Relaxed structures: FeCo4Ni

Biaxial strain was applied to FeCo4Ni in the (0001) plane. Positive strain is tensile. The atoms and the rest of the lattice relaxed, so that the only stress is the imposed one.

FeCo4Ni (P3m1), spin-polarized, relaxed in optB88-vdW (VASP):
{"group": "P3m1", "cell": {"a": 2.488, "c": 12.171}, "sites": [["Co", "1b", "1/3", "2/3", 0.4179], ["Co", "1b", "1/3", "2/3", 0.7465], ["Co", "1c", "2/3", "1/3", 0.255], ["Co", "1c", "2/3", "1/3", 0.5841], ["Fe", "1b", "1/3", "2/3", 0.0828], ["Ni", "1c", "2/3", "1/3", 0.9138]]}

FeCo4Ni (P3m1), -0.5% biaxial strain in the (0001) plane, spin-polarized, relaxed in PBEsol (GPAW):
{"group": "P3m1", "cell": {"a": 2.453, "c": 12.097}, "sites": [["Co", "1b", "1/3", "2/3", 0.4178], ["Co", "1b", "1/3", "2/3", 0.7474], ["Co", "1c", "2/3", "1/3", 0.2541], ["Co", "1c", "2/3", "1/3", 0.5842], ["Fe", "1b", "1/3", "2/3", 0.0825], ["Ni", "1c", "2/3", "1/3", 0.914]]}

FeCo4Ni (P3m1), -0.5% biaxial strain in the (0001) plane, spin-polarized, relaxed in optB88-vdW (VASP):
{"group": "P3m1", "cell": {"a": 2.475, "c": 12.207}, "sites": [["Co", "1b", "1/3", "2/3", 0.4179], ["Co", "1b", "1/3", "2/3", 0.7465], ["Co", "1c", "2/3", "1/3", 0.2549], ["Co", "1c", "2/3", "1/3", 0.5841], ["Fe", "1b", "1/3", "2/3", 0.0828], ["Ni", "1c", "2/3", "1/3", 0.9138]]}

FeCo4Ni (P3m1), +0.5% biaxial strain in the (0001) plane, spin-polarized, relaxed in PBEsol (GPAW):
{"group": "P3m1", "cell": {"a": 2.477, "c": 12.031}, "sites": [["Co", "1b", "1/3", "2/3", 0.4178], ["Co", "1b", "1/3", "2/3", 0.7473], ["Co", "1c", "2/3", "1/3", 0.2544], ["Co", "1c", "2/3", "1/3", 0.5842], ["Fe", "1b", "1/3", "2/3", 0.0824], ["Ni", "1c", "2/3", "1/3", 0.9139]]}

FeCo4Ni (P3m1), +0.5% biaxial strain in the (0001) plane, spin-polarized, relaxed in optB88-vdW (VASP):
{"group": "P3m1", "cell": {"a": 2.5, "c": 12.136}, "sites": [["Co", "1b", "1/3", "2/3", 0.4179], ["Co", "1b", "1/3", "2/3", 0.7465], ["Co", "1c", "2/3", "1/3", 0.255], ["Co", "1c", "2/3", "1/3", 0.5841], ["Fe", "1b", "1/3", "2/3", 0.0827], ["Ni", "1c", "2/3", "1/3", 0.9137]]}

FeCo4Ni (P3m1), +1% biaxial strain in the (0001) plane, spin-polarized, relaxed in PBEsol (GPAW):
{"group": "P3m1", "cell": {"a": 2.49, "c": 11.996}, "sites": [["Co", "1b", "1/3", "2/3", 0.4179], ["Co", "1b", "1/3", "2/3", 0.7473], ["Co", "1c", "2/3", "1/3", 0.2545], ["Co", "1c", "2/3", "1/3", 0.5842], ["Fe", "1b", "1/3", "2/3", 0.0824], ["Ni", "1c", "2/3", "1/3", 0.9138]]}

FeCo4Ni (P3m1), +1% biaxial strain in the (0001) plane, spin-polarized, relaxed in optB88-vdW (VASP):
{"group": "P3m1", "cell": {"a": 2.513, "c": 12.1}, "sites": [["Co", "1b", "1/3", "2/3", 0.4179], ["Co", "1b", "1/3", "2/3", 0.7465], ["Co", "1c", "2/3", "1/3", 0.2551], ["Co", "1c", "2/3", "1/3", 0.5841], ["Fe", "1b", "1/3", "2/3", 0.0827], ["Ni", "1c", "2/3", "1/3", 0.9137]]}

FeCo4Ni (P3m1), +1% biaxial strain in the (0001) plane, other dimensions held, spin-polarized, relaxed in PBEsol (GPAW):
{"group": "P3m1", "cell": {"a": 2.49, "c": 12.062}, "sites": [["Co", "1b", "1/3", "2/3", 0.4178], ["Co", "1b", "1/3", "2/3", 0.7472], ["Co", "1c", "2/3", "1/3", 0.2546], ["Co", "1c", "2/3", "1/3", 0.5843], ["Fe", "1b", "1/3", "2/3", 0.0823], ["Ni", "1c", "2/3", "1/3", 0.9138]]}

FeCo4Ni (P3m1), +1% biaxial strain in the (0001) plane, other dimensions held, spin-polarized, relaxed in optB88-vdW (VASP):
{"group": "P3m1", "cell": {"a": 2.513, "c": 12.172}, "sites": [["Co", "1b", "1/3", "2/3", 0.4179], ["Co", "1b", "1/3", "2/3", 0.7463], ["Co", "1c", "2/3", "1/3", 0.2553], ["Co", "1c", "2/3", "1/3", 0.5842], ["Fe", "1b", "1/3", "2/3", 0.0827], ["Ni", "1c", "2/3", "1/3", 0.9136]]}
